Crystal record: Y8ON (P-1)

This crystal was modelled from Y4O (C2/c) by making a 2 + 2 superlattice of O and N (001) planes.

The geometry is from r2SCAN (VASP, 520 eV cutoff) under symmetry constraints. Values from PBEsol (VASP) and the machine-learned potential SevenNet-0 follow a separate relaxation.

Computing times, on virtual CPUs of a shared Intel Xeon server
Method | k-points | One run
r2SCAN (VASP) | 6×6×2 | 13 min on 16 CPUs
PBEsol (VASP) | 6×6×2 | 7.2 min on 16 CPUs
SevenNet-0 | n/a | under 1 s on 1 CPU
One run is the wall time to compute the 20-atom cell from scratch, at fixed geometry with those k-points, plus any analysis of its bands, orbitals and charges, which differs between methods.

The density of states is a broadened average over interpolated bands, and can be 20% or more from the value at the Fermi level itself.

data_Y8ON
_symmetry_space_group_name_H-M 'P-1'
_symmetry_Int_Tables_number 2
_cell_length_a 5.362
_cell_length_b 6.431
_cell_length_c 18.955
_cell_angle_alpha 95.81
_cell_angle_beta 90.01
_cell_angle_gamma 114.57
loop_
_atom_site_label
_atom_site_fract_x
_atom_site_fract_y
_atom_site_fract_z
N1 0.1032 0.2457 0.3734
O1 0.3808 0.7465 0.1233
Y1 0.1977 0.9482 0.3417
Y2 0.2873 0.0441 0.1534
Y3 0.4943 0.5414 0.4044
Y4 0.0111 0.5525 0.9069
Y5 0.8453 0.1846 0.4644
Y6 0.6509 0.8094 0.0334
Y7 0.9064 0.307 0.2814
Y8 0.5874 0.6823 0.2126

Property | r2SCAN | PBEsol | SevenNet-0
Formation energy (eV/atom) | −0.901 | −0.836 | −0.892
Volume per atom (Å³) | 29.53 | 27.70 | 30.20
Bulk modulus (GPa) | n/a | n/a | 41
Density of states within 0.4 eV of E_F (states/eV per atom) | 1.26 | 1.24 | n/a

It has no band gap in r2SCAN, and the states at the Fermi level are mainly Y d and Y p.

At 0 K, SevenNet-0 finds no imaginary vibration in a supercell of 80 atoms.